Relaxed structures: Sn2Si3

The amount of B in Sn2Si3 was varied, by putting it in place of one Si atom (site 1 of 3) in cells of 20 and 10 atoms. In each cell the atoms and the lattice relaxed.

Sn2Si3 (I-4m2), relaxed in GAM (VASP):
{"group": "I-4m2", "cell": {"a": 4.185, "c": 29.774}, "sites": [["Si", "4e", 0, 0, 0.3024], ["Si", "4f", 0, 0.5, 0.0518], ["Si", "4f", 0, 0.5, 0.656], ["Sn", "2b", 0, 0, 0.5], ["Sn", "2c", 0, 0.5, 0.25], ["Sn", "4e", 0, 0, 0.1035]]}

Sn2Si3 (I-4m2), relaxed in r2SCAN+rVV10 (our DFT code):
{"group": "I-4m2", "cell": {"a": 4.153, "c": 29.492}, "sites": [["Si", "4e", 0, 0, 0.3021], ["Si", "4f", 0, 0.5, 0.0517], ["Si", "4f", 0, 0.5, 0.6554], ["Sn", "2b", 0, 0, 0.5], ["Sn", "2c", 0, 0.5, 0.25], ["Sn", "4e", 0, 0, 0.1033]]}

Sn2Si3 (I-4m2), relaxed in HSE06 (VASP):
{"group": "I-4m2", "cell": {"a": 4.155, "c": 29.526}, "sites": [["Si", "4e", 0, 0, 0.302], ["Si", "4f", 0, 0.5, 0.0517], ["Si", "4f", 0, 0.5, 0.6554], ["Sn", "2b", 0, 0, 0.5], ["Sn", "2c", 0, 0.5, 0.25], ["Sn", "4e", 0, 0, 0.1032]]}

B substituting for Si (site 1 of 3) in Sn2Si3 (I-4m2), 8.33% B, relaxed in r2SCAN (our DFT code):
20
Lattice="4.0687 -4.0937 0 4.0654 4.0904 0 -2.0327 -2.0452 14.7909" pbc="T T T"
Si 4.068 -2.048 1.467
Si 4.066 2.044 1.539
Sn 4.056 -4.074 3.045
Sn 4.08 -0.021 3.045
Si 2.034 -0.001 4.629
Si 6.101 -0.002 4.677
Si 2.029 -2.019 5.915
Si 2.038 2.018 5.915
Sn 0.001 -2.046 7.519
Sn 4.068 -2.048 7.511
Si 3.869 -4.092 9.109
Si 4.267 -0.003 9.109
B 2.035 -4.093 10.161
Si 2.034 -0.001 10.193
Sn 2.036 -2.228 11.574
Sn 6.1 -1.868 11.574
Si 0.001 -2.046 13.15
Si 4.068 -2.048 13.157
Sn 0.041 -0.004 14.705
Sn 4.026 0.002 14.705

B substituting for Si (site 1 of 3) in Sn2Si3 (I-4m2), 8.33% B, relaxed in PBEsol (our DFT code):
20
Lattice="4.0518 -4.0788 0 4.0481 4.0751 0 -2.0241 -2.0376 14.7424" pbc="T T T"
Si 4.051 -2.04 1.453
Si 4.049 2.037 1.54
Sn 4.036 -4.054 3.038
Sn 4.066 -0.027 3.038
Si 2.025 -0.001 4.614
Si 6.075 -0.003 4.671
Si 2.019 -2.01 5.9
Si 2.031 2.008 5.9
Sn 0.001 -2.038 7.503
Sn 4.051 -2.04 7.492
Si 3.847 -4.077 9.088
Si 4.255 -0.004 9.088
B 2.027 -4.078 10.127
Si 2.025 -0.001 10.156
Sn 2.028 -2.226 11.526
Sn 6.074 -1.854 11.526
Si 0.001 -2.038 13.098
Si 4.051 -2.04 13.107
Sn 0.047 -0.005 14.652
Sn 4.003 0.003 14.652

B substituting for Si (site 1 of 3) in Sn2Si3 (I-4m2), 8.33% B, relaxed in GAM (VASP):
20
Lattice="4.0915 -4.1123 0 4.089 4.1097 0 -2.0445 -2.0549 14.8806" pbc="T T T"
Si 4.091 -2.057 1.489
Si 4.09 2.054 1.543
Sn 4.083 -4.098 3.069
Sn 4.099 -0.015 3.069
Si 2.045 -0.001 4.678
Si 6.135 -0.002 4.713
Si 2.043 -2.034 5.935
Si 2.048 2.032 5.935
Sn 0.001 -2.056 7.559
Sn 4.091 -2.057 7.555
Si 3.899 -4.112 9.169
Si 4.283 -0.002 9.169
B 2.046 -4.112 10.219
Si 2.045 -0.001 10.235
Sn 2.047 -2.231 11.644
Sn 6.135 -1.883 11.644
Si 0.001 -2.056 13.231
Si 4.091 -2.057 13.236
Sn 0.033 -0.003 14.797
Sn 4.057 0.002 14.797

B substituting for Si (site 1 of 3) in Sn2Si3 (I-4m2), 8.33% B, relaxed in r2SCAN+rVV10 (our DFT code):
20
Lattice="4.0557 -4.0814 0 4.0523 4.078 0 -2.0262 -2.039 14.7532" pbc="T T T"
Si 4.055 -2.042 1.46
Si 4.053 2.038 1.538
Sn 4.042 -4.06 3.037
Sn 4.068 -0.023 3.037
Si 2.027 -0.001 4.617
Si 6.081 -0.003 4.668
Si 2.022 -2.013 5.9
Si 2.032 2.011 5.9
Sn 0.001 -2.04 7.502
Sn 4.055 -2.042 7.493
Si 3.856 -4.08 9.087
Si 4.253 -0.003 9.087
B 2.029 -4.081 10.134
Si 2.027 -0.001 10.166
Sn 2.029 -2.222 11.544
Sn 6.08 -1.861 11.544
Si 0.001 -2.04 13.115
Si 4.055 -2.042 13.123
Sn 0.043 -0.004 14.667
Sn 4.011 0.003 14.667

B substituting for Si (site 1 of 3) in Sn2Si3 (I-4m2), 8.33% B, relaxed in HSE06 (VASP):
20
Lattice="4.0455 -4.0846 0 4.0424 4.0815 0 -2.0212 -2.0407 14.8052" pbc="T T T"
Si 4.045 -2.043 1.469
Si 4.043 2.04 1.544
Sn 4.033 -4.064 3.042
Sn 4.057 -0.022 3.042
Si 2.022 -0.001 4.638
Si 6.066 -0.002 4.683
Si 2.017 -2.016 5.917
Si 2.027 2.015 5.917
Sn 0.001 -2.042 7.531
Sn 4.045 -2.043 7.522
Si 3.849 -4.083 9.121
Si 4.24 -0.003 9.121
B 2.024 -4.084 10.172
Si 2.022 -0.001 10.205
Sn 2.024 -2.225 11.584
Sn 6.066 -1.861 11.584
Si 0.001 -2.042 13.165
Si 4.045 -2.043 13.171
Sn 0.043 -0.003 14.714
Sn 4.001 0.002 14.714

B substituting for Si (site 1 of 3) in Sn2Si3 (I-4m2), 8.33% B, relaxed in LDA (CP2K):
20
Lattice="4.01 -4.0328 0 4.0069 4.0298 0 -2.0034 -2.0149 14.5331" pbc="T T T"
Si 4.009 -2.017 1.433
Si 4.008 2.014 1.511
Sn 3.996 -4.012 2.988
Sn 4.023 -0.023 2.988
Si 2.004 -0.001 4.536
Si 6.013 -0.002 4.59
Si 1.999 -1.987 5.819
Si 2.009 1.986 5.819
Sn 0.001 -2.016 7.391
Sn 4.009 -2.017 7.382
Si 3.809 -4.031 8.953
Si 4.209 -0.003 8.953
B 2.006 -4.032 9.998
Si 2.004 -0.001 10.019
Sn 2.006 -2.196 11.373
Sn 6.012 -1.839 11.373
Si 0.001 -2.016 12.919
Si 4.009 -2.017 12.927
Sn 0.043 -0.005 14.447
Sn 3.966 0.003 14.447

B substituting for Si (site 1 of 3) in Sn2Si3 (I-4m2), 16.7% B, relaxed in r2SCAN (our DFT code):
10
Lattice="3.9784 0 0 0 -4.0376 0 1.9892 -2.0188 -14.7408" pbc="T T T"
Si 1.989 -4.038 -13.267
Sn 1.989 -2.019 -11.711
Si 3.978 -2.019 -10.067
Si 3.978 -4.038 -8.8
Sn 1.989 -4.038 -7.162
Si 1.989 -2.019 -5.502
B 3.978 -2.019 -4.599
Sn 3.978 -4.038 -3.362
Si 1.989 -4.038 -1.707
Sn 1.989 -2.019 -0.156

B substituting for Si (site 1 of 3) in Sn2Si3 (I-4m2), 16.7% B, relaxed in PBEsol (our DFT code):
10
Lattice="3.9519 0 0 0 -4.0203 0 1.9759 -2.0101 -14.7147" pbc="T T T"
Si 1.976 -4.02 -13.246
Sn 1.976 -2.01 -11.691
Si 3.952 -2.01 -10.044
Si 3.952 -4.02 -8.779
Sn 1.976 -4.02 -7.137
Si 1.976 -2.01 -5.472
B 3.952 -2.01 -4.594
Sn 3.952 -4.02 -3.374
Si 1.976 -4.02 -1.715
Sn 1.976 -2.01 -0.164

B substituting for Si (site 1 of 3) in Sn2Si3 (I-4m2), 16.7% B, relaxed in GAM (VASP):
10
Lattice="4.0099 0 0 0 -4.0562 0 2.005 -2.0281 -14.8055" pbc="T T T"
Si 2.005 -4.056 -13.321
Sn 2.005 -2.028 -11.756
Si 4.01 -2.028 -10.1
Si 4.01 -4.056 -8.856
Sn 2.005 -4.056 -7.202
Si 2.005 -2.028 -5.526
B 4.01 -2.028 -4.633
Sn 4.01 -4.056 -3.366
Si 2.005 -4.056 -1.715
Sn 2.005 -2.028 -0.151

B substituting for Si (site 1 of 3) in Sn2Si3 (I-4m2), 16.7% B, relaxed in r2SCAN+rVV10 (our DFT code):
10
Lattice="3.9644 0 0 0 -4.0257 0 1.9822 -2.0128 -14.7063" pbc="T T T"
Si 1.982 -4.026 -13.236
Sn 1.982 -2.013 -11.684
Si 3.964 -2.013 -10.042
Si 3.964 -4.026 -8.779
Sn 1.982 -4.026 -7.142
Si 1.982 -2.013 -5.485
B 3.964 -2.013 -4.59
Sn 3.964 -4.026 -3.357
Si 1.982 -4.026 -1.705
Sn 1.982 -2.013 -0.157

B substituting for Si (site 1 of 3) in Sn2Si3 (I-4m2), 16.7% B, relaxed in HSE06 (our DFT code):
10
Lattice="3.9833 0 0 0 -4.0232 0 1.9917 -2.0116 -14.7026" pbc="T T T"
Si 1.992 -4.023 -13.237
Sn 1.992 -2.012 -11.686
Si 3.983 -2.012 -10.055
Si 3.983 -4.023 -8.783
Sn 1.992 -4.023 -7.16
Si 1.992 -2.012 -5.465
B 3.983 -2.012 -4.587
Sn 3.983 -4.023 -3.335
Si 1.992 -4.023 -1.701
Sn 1.992 -2.012 -0.154

B substituting for Si (site 1 of 3) in Sn2Si3 (I-4m2), 16.7% B, relaxed in LDA (CP2K):
10
Lattice="3.9221 0 0 0 -3.9754 0 1.961 -1.9877 -14.4847" pbc="T T T"
Si 1.961 -3.975 -13.042
Sn 1.961 -1.988 -11.513
Si 3.922 -1.988 -9.903
Si 3.922 -3.975 -8.639
Sn 1.961 -3.975 -7.038
Si 1.961 -1.988 -5.395
B 3.922 -1.988 -4.51
Sn 3.922 -3.975 -3.305
Si 1.961 -3.975 -1.68
Sn 1.961 -1.988 -0.157
